Relaxed structures: CdZn3O4

Biaxial strain was applied to CdZn3O4 in the (0001) plane. Positive strain is tensile. The atoms and the rest of the lattice relaxed, so that the only stress is the imposed one.

CdZn3O4 (P3m1), -1.5% biaxial strain in the (0001) plane, relaxed in PBEsol (Quantum ESPRESSO):
{"group": "P3m1", "cell": {"a": 3.244, "c": 11.042}, "sites": [["Cd", "1a", 0, 0, 0.2588], ["O", "1a", 0, 0, 0.4569], ["O", "1a", 0, 0, 0.9297], ["O", "1c", "2/3", "1/3", 0.1642], ["O", "1c", "2/3", "1/3", 0.6932], ["Zn", "1a", 0, 0, 0.7527], ["Zn", "1c", "2/3", "1/3", 0.516], ["Zn", "1c", "2/3", "1/3", 0.9891]]}

CdZn3O4 (P3m1), -0.75% biaxial strain in the (0001) plane, relaxed in PBEsol (Quantum ESPRESSO):
{"group": "P3m1", "cell": {"a": 3.269, "c": 10.964}, "sites": [["Cd", "1a", 0, 0, 0.2578], ["O", "1a", 0, 0, 0.4579], ["O", "1a", 0, 0, 0.9306], ["O", "1c", "2/3", "1/3", 0.1649], ["O", "1c", "2/3", "1/3", 0.6941], ["Zn", "1a", 0, 0, 0.7519], ["Zn", "1c", "2/3", "1/3", 0.5153], ["Zn", "1c", "2/3", "1/3", 0.9882]]}

CdZn3O4 (P3m1), +0.75% biaxial strain in the (0001) plane, relaxed in PBEsol (Quantum ESPRESSO):
{"group": "P3m1", "cell": {"a": 3.318, "c": 10.805}, "sites": [["Cd", "1a", 0, 0, 0.2557], ["O", "1a", 0, 0, 0.4598], ["O", "1a", 0, 0, 0.9322], ["O", "1c", "2/3", "1/3", 0.1665], ["O", "1c", "2/3", "1/3", 0.696], ["Zn", "1a", 0, 0, 0.7502], ["Zn", "1c", "2/3", "1/3", 0.5138], ["Zn", "1c", "2/3", "1/3", 0.9863]]}

CdZn3O4 (P3m1), +1.5% biaxial strain in the (0001) plane, relaxed in PBEsol (Quantum ESPRESSO):
{"group": "P3m1", "cell": {"a": 3.343, "c": 10.724}, "sites": [["Cd", "1a", 0, 0, 0.2545], ["O", "1a", 0, 0, 0.4607], ["O", "1a", 0, 0, 0.9331], ["O", "1c", "2/3", "1/3", 0.1673], ["O", "1c", "2/3", "1/3", 0.6969], ["Zn", "1a", 0, 0, 0.7495], ["Zn", "1c", "2/3", "1/3", 0.5131], ["Zn", "1c", "2/3", "1/3", 0.9855]]}

CdZn3O4 (P3m1), +1.5% biaxial strain in the (0001) plane, other dimensions held, relaxed in PBEsol (Quantum ESPRESSO):
{"group": "P3m1", "cell": {"a": 3.343, "c": 10.889}, "sites": [["Cd", "1a", 0, 0, 0.2551], ["O", "1a", 0, 0, 0.4593], ["O", "1a", 0, 0, 0.9323], ["O", "1c", "2/3", "1/3", 0.1668], ["O", "1c", "2/3", "1/3", 0.6959], ["Zn", "1a", 0, 0, 0.7505], ["Zn", "1c", "2/3", "1/3", 0.5139], ["Zn", "1c", "2/3", "1/3", 0.9868]]}
